Relaxed structures: InAs

The outermost plane of As on both faces of a (110) film of InAs was replaced by N or Sb. The film has 10 atoms in its cell. They relaxed, at the in-plane lattice that an earlier step gave it.

A (110) film of InAs, about 11 Å thick, with N for the outermost As, relaxed in PBEsol (GPAW):
10
Lattice="6.0779 0 0 0 4.2977 0 0 0 22.1133" pbc="T T F"
N 4.309 0 7.405
In 3.674 2.149 7.428
In 5.926 0 8.787
As 1.397 2.149 8.825
As 4.487 0 11.057
In 2.884 2.149 11.057
In 5.926 0 13.326
As 1.397 2.149 13.288
N 4.309 0 14.708
In 3.674 2.149 14.686
